Tetragonal RbYMo2O6 from first principles

This crystal was derived from RbYV2O6 (P4/mmm; itself made from SrVO3 by substitution) by replacing V by Mo.

The DFT code relaxed the cell in PBE, with the DFT code's soft PAW datasets, plane waves to 420 eV, Gaussian smearing of 0.1 eV. A copy was also relaxed with the machine-learned potential PET-OMat-S.

Computing times, on virtual CPUs of a shared Intel Xeon (Granite Rapids) server
Method | k-points | One run
PBE | 8×8×4 | 42 s on 1 CPU
r2SCAN | 8×8×4 | 34 s on 1 CPU
HSE06 | 5×5×2 | 3.4 min on 1 CPU
PET-OMat-S | n/a | under 1 s on 1 CPU
One run is the wall time to compute the 10-atom cell from scratch, at fixed geometry with those k-points, plus any analysis of its bands, orbitals and charges, which differs between methods.

A machine-learned potential finds that this structure, once disturbed, distorts and gains at least 60 meV per atom. The density of states is a broadened average over interpolated bands, and can be 20% or more from the value at the Fermi level itself.

Property | Method and value
Formation energy (eV/atom) | PBE gives −2.139
Volume per atom (Å³) | PBE gives 12.59, PET-OMat-S gives 13.23
Bulk modulus (GPa) | PET-OMat-S gives 155
Density of states at E_F (states/eV per atom) | PBE gives 0.38

It has no band gap in PBE, and the states at the Fermi level are mainly Mo d.

At 0 K, PET-OMat-S finds it unstable, with imaginary vibration at the zone centre (down to 119i cm⁻¹).

Tetragonal, P4/mmm (No. 123), with a = 4.003 Å, c = 7.858 Å
O 4i (0, 1/2, 0.222), 1c (1/2, 1/2, 0), 1d (1/2, 1/2, 1/2)
Mo 2h (1/2, 1/2, 0.251)
Rb 1b (0, 0, 1/2)
Y 1a (0, 0, 0)